Relaxed structures: AlB2

In AlB2, every Al atom was replaced by Fe, Ga or In. Each began in the structure of AlB2, and the atoms and the lattice relaxed within its symmetry.

AlB2 (P6/mmm), relaxed in vdW-DF2 (VASP):
{"group": "P6/mmm", "cell": {"a": 3.017, "c": 3.343}, "sites": [["Al", "1a", 0, 0, 0], ["B", "2d", "1/3", "2/3", 0.5]]}

AlB2 (P6/mmm), relaxed in WC (SIESTA):
{"group": "P6/mmm", "cell": {"a": 3.017, "c": 3.261}, "sites": [["Al", "1a", 0, 0, 0], ["B", "2d", "1/3", "2/3", 0.5]]}

FeB2 (P6/mmm), spin-polarized, unstable to distortion according to a learned potential, relaxed in LDA (GPAW):
{"group": "P6/mmm", "cell": {"a": 3.036, "c": 2.56}, "sites": [["B", "2d", "1/3", "2/3", 0.5], ["Fe", "1a", 0, 0, 0]]}

FeB2 (P6/mmm), spin-polarized, unstable to distortion according to a learned potential, relaxed in vdW-DF2 (VASP) (doubtful: it relaxed to a cell whose proportions differ from the given one's by over 8%):
{"group": "P6/mmm", "cell": {"a": 2.967, "c": 3.041}, "sites": [["B", "2d", "1/3", "2/3", 0.5], ["Fe", "1a", 0, 0, 0]]}

GaB2 (P6/mmm), unstable to distortion according to a learned potential, relaxed in PBEsol (VASP):
{"group": "P6/mmm", "cell": {"a": 3.055, "c": 3.439}, "sites": [["B", "2d", "1/3", "2/3", 0.5], ["Ga", "1a", 0, 0, 0]]}

GaB2 (P6/mmm), unstable to distortion according to a learned potential, relaxed in LDA (GPAW):
{"group": "P6/mmm", "cell": {"a": 3.034, "c": 3.417}, "sites": [["B", "2d", "1/3", "2/3", 0.5], ["Ga", "1a", 0, 0, 0]]}

InB2 (P6/mmm), unstable to distortion according to a learned potential, relaxed in LDA (GPAW):
{"group": "P6/mmm", "cell": {"a": 3.108, "c": 3.998}, "sites": [["B", "2d", "1/3", "2/3", 0.5], ["In", "1a", 0, 0, 0]]}

InB2 (P6/mmm), unstable to distortion according to a learned potential, relaxed in r2SCAN (VASP):
{"group": "P6/mmm", "cell": {"a": 3.137, "c": 4.132}, "sites": [["B", "2d", "1/3", "2/3", 0.5], ["In", "1a", 0, 0, 0]]}

InB2 (P6/mmm), unstable to distortion according to a learned potential, relaxed in WC (SIESTA):
{"group": "P6/mmm", "cell": {"a": 3.148, "c": 4.094}, "sites": [["B", "2d", "1/3", "2/3", 0.5], ["In", "1a", 0, 0, 0]]}

FeB2 (P6/mmm), held on the lattice of AlB2, spin-polarized, relaxed in PBEsol (VASP):
{"group": "P6/mmm", "cell": {"a": 3.001, "c": 3.257}, "sites": [["B", "2d", "1/3", "2/3", 0.5], ["Fe", "1a", 0, 0, 0]]}

FeB2 (P6/mmm), held on the lattice of AlB2, spin-polarized, relaxed in LDA (GPAW):
{"group": "P6/mmm", "cell": {"a": 2.977, "c": 3.228}, "sites": [["B", "2d", "1/3", "2/3", 0.5], ["Fe", "1a", 0, 0, 0]]}

FeB2 (P6/mmm), held on the lattice of AlB2, spin-polarized, relaxed in vdW-DF2 (VASP):
{"group": "P6/mmm", "cell": {"a": 3.017, "c": 3.343}, "sites": [["B", "2d", "1/3", "2/3", 0.5], ["Fe", "1a", 0, 0, 0]]}

FeB2 (P6/mmm), held on the lattice of AlB2, spin-polarized, relaxed in r2SCAN (VASP):
{"group": "P6/mmm", "cell": {"a": 2.994, "c": 3.255}, "sites": [["B", "2d", "1/3", "2/3", 0.5], ["Fe", "1a", 0, 0, 0]]}
